Relaxed structures: AlH3

One point defect at a time was put into AlH3: H vacancy (site 2 of 4); Al vacancy (site 1 of 2). The perfect cell has 48 atoms. Its lattice was held, and the atoms relaxed.

A neutral H vacancy (site 2 of 4) in AlH3 (Pnnm), 48-atom cell, spin-polarized, relaxed in PBEsol (GPAW):
47
Lattice="-5.412 0 -5.7352 5.412 0 -5.7352 5.412 -7.3312 0" pbc="T T T"
H 3.705 -5.908 -8.668
H 5.96 -4.701 -8.649
Al 4.269 -4.303 -8.599
Al 1.134 -3.036 -8.593
H -0.559 -2.638 -8.637
H 1.715 -1.432 -8.636
Al 2.713 -0.003 -8.596
H 2.701 -3.676 -8.519
H 7.01 -6.689 -7.457
H 1.638 -6.631 -7.461
H 3.796 -0.704 -7.453
H -1.586 -0.629 -7.466
H 4.361 -4.406 -6.873
H -1.165 -4.244 -6.879
H 1.08 -2.99 -6.871
H 6.535 -3.023 -6.887
H 5.328 -7.11 -5.735
Al 1.543 -6.7 -5.735
Al 6.986 -6.691 -5.735
H 8.696 -6.343 -5.735
H 0.917 -5.109 -5.735
H 6.523 -5.057 -5.735
Al -0.026 -3.653 -5.735
Al 5.447 -3.698 -5.735
H 4.405 -2.293 -5.735
H -0.934 -2.163 -5.735
H -3.253 -1.048 -5.735
H 2.111 -1.044 -5.735
Al 3.825 -0.686 -5.735
Al -1.565 -0.611 -5.735
H 5.433 -0.086 -5.735
H 4.361 -4.406 -4.598
H -1.165 -4.244 -4.591
H 1.08 -2.99 -4.599
H 6.535 -3.023 -4.584
H 7.01 -6.689 -4.013
H 1.638 -6.631 -4.009
H 3.796 -0.704 -4.017
H -1.586 -0.629 -4.005
H 2.701 -3.676 -2.951
Al 4.269 -4.303 -2.872
Al 1.134 -3.036 -2.877
Al 2.713 -0.003 -2.874
H 3.705 -5.908 -2.802
H 5.96 -4.701 -2.821
H -0.559 -2.638 -2.833
H 1.715 -1.432 -2.834
